Computed properties of La6AlPb (P4/mmm)

The starting structure is that of La3Pb (Pm-3m), with half of the Pb replaced by Al in one ordered arrangement.

The geometry is from PBEsol (Quantum ESPRESSO, 90 Ry cutoff) under symmetry constraints. Values from the machine-learned potential PET-OMat-S, r2SCAN (VASP) and PBE (VASP) follow a separate relaxation.

Computing times, on virtual CPUs of a shared server
Method | k-points | One run
PBEsol (Quantum ESPRESSO) | 8×8×4 | 19 min on 8 CPUs
PBE (VASP) | 8×8×4 | not given
r2SCAN (VASP) | 8×8×4 | not given
PET-OMat-S | n/a | under 1 s on 1 CPU
One run is the wall time to compute the 8-atom cell from scratch, at fixed geometry with those k-points, plus any analysis of its bands, orbitals and charges, which differs between methods.

The density of states is a broadened average over interpolated bands, and can be 20% or more from the value at the Fermi level itself.

The crystal is tetragonal (P4/mmm). Its primitive cell in extended XYZ format, in Å:
8
Lattice="4.9334 0 0 0 4.9334 0 0 0 9.871" pbc="T T T"
Al 0 0 0
La 2.467 0 2.404
La 0 2.467 2.404
La 2.467 2.467 0
La 2.467 0 7.467
La 0 2.467 7.467
La 2.467 2.467 4.935
Pb 0 0 4.935

At 0 K, local-orbital PBE in the program SIESTA finds no imaginary vibration at the zone centre, though PET-OMat-S finds it unstable, with imaginary vibration in a supercell of 32 atoms (down to 28i cm⁻¹).

Formation energy (eV/atom): PBEsol gives −0.307, PET-OMat-S gives −0.277, r2SCAN gives −0.360, PBE gives −0.280
Volume per atom (Å³): PBEsol gives 30.03, PET-OMat-S gives 31.93, r2SCAN gives 31.97, PBE gives 32.07
Bulk modulus (GPa): PET-OMat-S gives 38
Density of states at E_F (states/eV per atom): PBEsol gives 1.38, r2SCAN gives 1.31, PBE gives 1.44
Shear modulus (GPa): PET-OMat-S gives 18
Highest phonon at Γ (cm⁻¹): PET-OMat-S gives 163

It has no band gap in PBEsol, and the states at the Fermi level are mainly La d.